ScZrV2Bi2 (I4mm)

This crystal was derived from ScZrV2Sb2 (I4mm) by replacing Sb by Bi.

We optimised the atoms and lattice with plane-wave r2SCAN in our DFT code, keeping the symmetry. For comparison we relaxed it with the hybrid HSE06 (our DFT code), PBEsol (our DFT code) and the machine-learned potential PET-OMAD-S.

Computing times, on virtual CPUs of a shared AMD EPYC server
Method | k-points | One run
r2SCAN (our DFT code) | 9×9×9 | 2 min on 1 CPU
PBEsol (our DFT code) | 9×9×9 | 49 s on 1 CPU
r2SCAN+SOC (our DFT code) | 9×9×9 | 94 s on 2 CPUs
SCAN+rVV10 (VASP) | 9×9×9 | not given
HSE06 (our DFT code) | 7×7×7 | 1.7 min on 6 CPUs
HSE12s (our DFT code) | 7×7×7 | 81 s on 6 CPUs
PET-OMAD-S | n/a | under 1 s on 1 CPU
PBEsol+DMFT (w2dynamics) | 8×8×8 | not given
One run is the wall time to compute the 6-atom cell from scratch, at fixed geometry with those k-points, plus any analysis of its bands, orbitals and charges, which differs between methods. DMFT's k-points and times are for primitive cells, which can have fewer atoms, and one run covers its bands and all the iterations of its loop.

HSE06 tends to make a metal's bands too wide and its moments too large, so a GGA is often nearer to measurement. The density of states is a broadened average over interpolated bands, and can be 20% or more from the value at the Fermi level itself.

The crystal is tetragonal (I4mm). Its primitive cell in POSCAR format:
ScZrV2Bi2
1.0
0 -4.14 0
-4.14 0 0
2.07 -2.07 -7.2871
Sc V Zr Bi
1 2 1 2
Direct
0.0125 0.9875 0.975
0.6713 0.8287 0.6574
0.1713 0.3287 0.6574
0.3231 0.6769 0.3538
0.5354 0.4646 0.9292
0.8067 0.1933 0.3866

Formation energy (eV/atom): r2SCAN gives −0.221, HSE06 gives −0.274, PBEsol gives −0.186, PET-OMAD-S gives −0.165
Volume per atom (Å³): r2SCAN gives 20.82, HSE06 gives 20.35, PBEsol gives 20.18, PET-OMAD-S gives 20.16
Bulk modulus (GPa): HSE06 gives 105, PBEsol gives 104
Density of states at E_F (states/eV per atom): r2SCAN gives 0.69, HSE06 gives 0.48, PBEsol gives 0.71
Shear modulus (GPa): PBEsol gives 38
Debye temperature from elasticity (K): PBEsol gives 253
Highest phonon at Γ (cm⁻¹): r2SCAN gives 266, HSE06 gives 274, PBEsol gives 272, PET-OMAD-S gives 273

It has no band gap in r2SCAN. It has none in HSE06 or HSE12s either. Dynamical mean-field theory (PBEsol+DMFT in w2dynamics; U = 4.9 eV and J = 0.64 eV on V d) describes the paramagnet at 600 K. Such results depend on U and J. The paramagnet is a Fermi liquid. It has a mass enhancement of 1.5 and no large unscreened d moment.

At 0 K, r2SCAN finds no imaginary vibration at the zone centre, though PET-OMAD-S finds it unstable, with imaginary vibration at the zone centre (down to 44i cm⁻¹).